Mg3ZrPd4 (P4/mmm)

Mg3ZrPd4 was modelled from Mg3HfPd4 (P4/mmm) by replacing Hf by Zr.

Our DFT code relaxed the cell in r2SCAN, with our DFT code's soft PAW datasets, plane waves to 500 eV, Gaussian smearing of 0.1 eV. A copy was also relaxed with the hybrid HSE06 (our DFT code), PBEsol (our DFT code) and the machine-learned potential PET-OMat-S.

Computing times, on virtual CPUs of a shared AMD EPYC server
Method | k-points | One run
r2SCAN (our DFT code) | 11×11×3 | 38 s on 1 CPU
r2SCAN (GPAW) | 11×11×3 | not given
PBEsol (our DFT code) | 11×11×3 | 22 s on 1 CPU
TPSS (VASP) | 11×11×3 | not given
mBEEF (VASP) | 11×11×3 | not given
HSE06 (our DFT code) | 9×9×3 | 38 s on 6 CPUs
PET-OMat-S | n/a | 1 s on 1 CPU
One run is the wall time to compute the 8-atom cell from scratch, at fixed geometry with those k-points, plus any analysis of its bands, orbitals and charges, which differs between methods.

HSE06 tends to make a metal's bands too wide and its moments too large, so a GGA is often nearer to measurement. The density of states is a broadened average over interpolated bands, and can be 20% or more from the value at the Fermi level itself.

The crystal is tetragonal (P4/mmm). Its primitive cell in extended XYZ format, in Å:
8
Lattice="3.1431 0 0 0 3.1431 0 0 0 13.3145" pbc="T T T"
Mg 0 0 0
Mg 0 0 3.196
Mg 0 0 10.118
Pd 1.572 1.572 1.592
Pd 1.572 1.572 11.722
Pd 1.572 1.572 4.835
Pd 1.572 1.572 8.479
Zr 0 0 6.657

At 0 K, PET-OMat-S finds no imaginary vibration in a supercell of 32 atoms.

Property | Method and value
Formation energy (eV/atom) | r2SCAN gives −0.699, HSE06 gives −0.822, PBEsol gives −0.683, PET-OMat-S gives −0.705
Volume per atom (Å³) | r2SCAN gives 16.44, HSE06 gives 16.50, PBEsol gives 16.09, PET-OMat-S gives 16.81
Bulk modulus (GPa) | PET-OMat-S gives 96
Density of states at E_F (states/eV per atom) | r2SCAN gives 0.49, HSE06 gives 0.43, PBEsol gives 0.56
Highest phonon at Γ (cm⁻¹) | PBEsol gives 293, PET-OMat-S gives 277

It has no band gap in r2SCAN. It has none in HSE06 either. The hybrid HSEsol in our DFT code has no result, as it relaxes the crystal to another structure.